Relaxed structures: InGaSb2

Biaxial strain was applied to InGaSb2 in the (0001) plane. Positive strain is tensile. Indices refer to the conventional cell of the ordered crystal (R3m). On the cubic axes of the simpler crystal in which Ga and In aren't told apart, (0001) is of the type {111}. The atoms and the rest of the lattice relaxed, so that the only stress is the imposed one.

InGaSb2 (R3m), -2% biaxial strain in the (0001) plane, relaxed in PBEsol (VASP):
{"group": "R3m", "cell": {"a": 4.379, "c": 22.185}, "sites": [["Ga", "3a", 0, 0, 0.0003], ["In", "3a", 0, 0, 0.5017], ["Sb", "3a", 0, 0, 0.1194], ["Sb", "3a", 0, 0, 0.6285]]}

InGaSb2 (R3m), -1% biaxial strain in the (0001) plane, relaxed in PBEsol (VASP):
{"group": "R3m", "cell": {"a": 4.423, "c": 22.058}, "sites": [["Ga", "3a", 0, 0, 0], ["In", "3a", 0, 0, 0.5012], ["Sb", "3a", 0, 0, 0.1199], ["Sb", "3a", 0, 0, 0.6288]]}

InGaSb2 (R3m), +1% biaxial strain in the (0001) plane, relaxed in PBEsol (VASP):
{"group": "R3m", "cell": {"a": 4.513, "c": 21.8}, "sites": [["Ga", "3a", 0, 0, 0.0007], ["In", "3a", 0, 0, 0.4998], ["Sb", "3a", 0, 0, 0.3704], ["Sb", "3a", 0, 0, 0.8791]]}

InGaSb2 (R3m), +2% biaxial strain in the (0001) plane, relaxed in PBEsol (VASP):
{"group": "R3m", "cell": {"a": 4.557, "c": 21.68}, "sites": [["Ga", "3a", 0, 0, 0.999], ["In", "3a", 0, 0, 0.4997], ["Sb", "3a", 0, 0, 0.1214], ["Sb", "3a", 0, 0, 0.6299]]}

InGaSb2 (R3m), +2% biaxial strain in the (0001) plane, other dimensions held, relaxed in PBEsol (VASP):
{"group": "R3m", "cell": {"a": 4.557, "c": 21.936}, "sites": [["Ga", "3a", 0, 0, 0.9994], ["In", "3a", 0, 0, 0.5], ["Sb", "3a", 0, 0, 0.1211], ["Sb", "3a", 0, 0, 0.6295]]}
